Relaxed structures: CrRu2Zn

Films of CrRu2Zn with (110) faces were cut to different thicknesses. Each has the bulk's composition, and bare surfaces. The in-plane lattice was held at the bulk's, and all atoms relaxed.

The (110) surface of CrRu2Zn (P4/mmm), 4.1 Å film, relaxed in r2SCAN:
8
Lattice="6.1046 0 0 0 4.1217 0 0 0 15.0361" pbc="T T F"
Zn 3.052 2.061 6.295
Ru 1.434 0 6.553
Ru 4.67 0 6.553
Cr 0 2.061 6.683
Cr 0 0 8.353
Ru 1.434 2.061 8.483
Ru 4.67 2.061 8.483
Zn 3.052 0 8.741

The (110) surface of CrRu2Zn (P4/mmm), 4.1 Å film, relaxed in PBEsol:
8
Lattice="6.1708 0 0 0 4.0723 0 0 0 15.0361" pbc="T T F"
Zn 3.085 2.036 6.302
Ru 1.467 0 6.554
Ru 4.704 0 6.554
Cr 0 2.036 6.724
Cr 0 0 8.312
Ru 1.467 2.036 8.482
Ru 4.704 2.036 8.482
Zn 3.085 0 8.734

The (110) surface of CrRu2Zn (P4/mmm), 6.1 Å film, relaxed in r2SCAN:
12
Lattice="6.1046 0 0 0 4.1217 0 0 0 17.0723" pbc="T T F"
Zn 3.052 2.061 6.184
Ru 1.418 0 6.555
Ru 4.686 0 6.555
Cr 0 2.061 6.801
Cr 0 0 8.536
Zn 3.052 0 8.536
Ru 1.596 2.061 8.536
Ru 4.509 2.061 8.536
Cr 0 2.061 10.271
Ru 1.418 0 10.517
Ru 4.686 0 10.517
Zn 3.052 2.061 10.889

The (110) surface of CrRu2Zn (P4/mmm), 6.1 Å film, relaxed in PBEsol:
12
Lattice="6.1708 0 0 0 4.0723 0 0 0 17.0723" pbc="T T F"
Zn 3.085 2.036 6.206
Ru 1.427 0 6.571
Ru 4.744 0 6.571
Cr 0 2.036 6.83
Cr 0 0 8.536
Zn 3.085 0 8.536
Ru 1.616 2.036 8.536
Ru 4.555 2.036 8.536
Cr 0 2.036 10.242
Ru 1.427 0 10.501
Ru 4.744 0 10.501
Zn 3.085 2.036 10.866

The (110) surface of CrRu2Zn (P4/mmm), 8.1 Å film, relaxed in r2SCAN:
16
Lattice="6.1046 0 0 0 4.1217 0 0 0 19.1084" pbc="T T F"
Zn 3.052 2.061 6.234
Ru 1.378 0 6.498
Ru 4.727 0 6.498
Cr 0 2.061 6.832
Zn 3.052 0 8.392
Ru 1.566 2.061 8.545
Ru 4.539 2.061 8.545
Cr 0 0 8.64
Cr 0 2.061 10.469
Ru 1.566 0 10.563
Ru 4.539 0 10.563
Zn 3.052 2.061 10.717
Cr 0 0 12.276
Ru 1.378 2.061 12.61
Ru 4.727 2.061 12.61
Zn 3.052 0 12.874

The (110) surface of CrRu2Zn (P4/mmm), 8.1 Å film, relaxed in PBEsol:
16
Lattice="6.1708 0 0 0 4.0723 0 0 0 19.1084" pbc="T T F"
Zn 3.085 2.036 6.262
Ru 1.368 0 6.527
Ru 4.803 0 6.527
Cr 0 2.036 6.885
Zn 3.085 0 8.378
Ru 1.592 2.036 8.564
Ru 4.579 2.036 8.564
Cr 0 0 8.669
Cr 0 2.036 10.44
Ru 1.592 0 10.544
Ru 4.579 0 10.544
Zn 3.085 2.036 10.73
Cr 0 0 12.224
Ru 1.368 2.036 12.582
Ru 4.803 2.036 12.582
Zn 3.085 0 12.847
